Relaxed structures: W2CoPt

In W2CoPt, every Co atom was replaced by Ni, Cu or Ag. Each began in the structure of W2CoPt, and the atoms and the lattice relaxed within its symmetry.

W2NiPt (Pmm2), relaxed in PBEsol (VASP):
{"group": "Pmm2", "cell": {"a": 2.689, "b": 4.362, "c": 4.818}, "sites": [["Ni", "1d", 0.5, 0.5, 0.3338], ["Pt", "1c", 0.5, 0, 0.6541], ["W", "1a", 0, 0, 0.1723], ["W", "1b", 0, 0.5, 0.8397]]}

W2AgPt (Pmm2), relaxed in r2SCAN (VASP):
{"group": "Pmm2", "cell": {"a": 2.739, "b": 4.542, "c": 5.053}, "sites": [["Ag", "1d", 0.5, 0.5, 0.3497], ["Pt", "1c", 0.5, 0, 0.6535], ["W", "1a", 0, 0, 0.1482], ["W", "1b", 0, 0.5, 0.8485]]}

W2AgPt (Pmm2), held on the lattice of W2CoPt, relaxed in r2SCAN (VASP):
{"group": "Pmm2", "cell": {"a": 2.7, "b": 4.371, "c": 4.816}, "sites": [["Ag", "1d", 0.5, 0.5, 0.3456], ["Pt", "1c", 0.5, 0, 0.6555], ["W", "1a", 0, 0, 0.1552], ["W", "1b", 0, 0.5, 0.8437]]}

W2AgPt (Pmm2), held on the lattice of W2CoPt, relaxed in PBEsol (VASP):
{"group": "Pmm2", "cell": {"a": 2.691, "b": 4.352, "c": 4.784}, "sites": [["Ag", "1d", 0.5, 0.5, 0.3441], ["Pt", "1c", 0.5, 0, 0.657], ["W", "1a", 0, 0, 0.157], ["W", "1b", 0, 0.5, 0.8418]]}
